Relaxed structures: LaSi2NbO8

In LaSi2NbO8, a fraction x of the Si atoms was replaced by Ge. Every composition used one cell of 12 atoms with 2 of these sites, and the atoms and the lattice relaxed.

LaSi2NbO8 (I-4m2), relaxed in LDA:
{"group": "I-4m2", "cell": {"a": 6.816, "c": 5.942}, "sites": [["La", "2c", 0, 0.5, 0.25], ["Nb", "2a", 0, 0, 0], ["O", "8i", 0, 0.1666, 0.3056], ["O", "8i", 0, 0.3016, 0.9083], ["Si", "2b", 0, 0, 0.5], ["Si", "2d", 0, 0.5, 0.75]]}
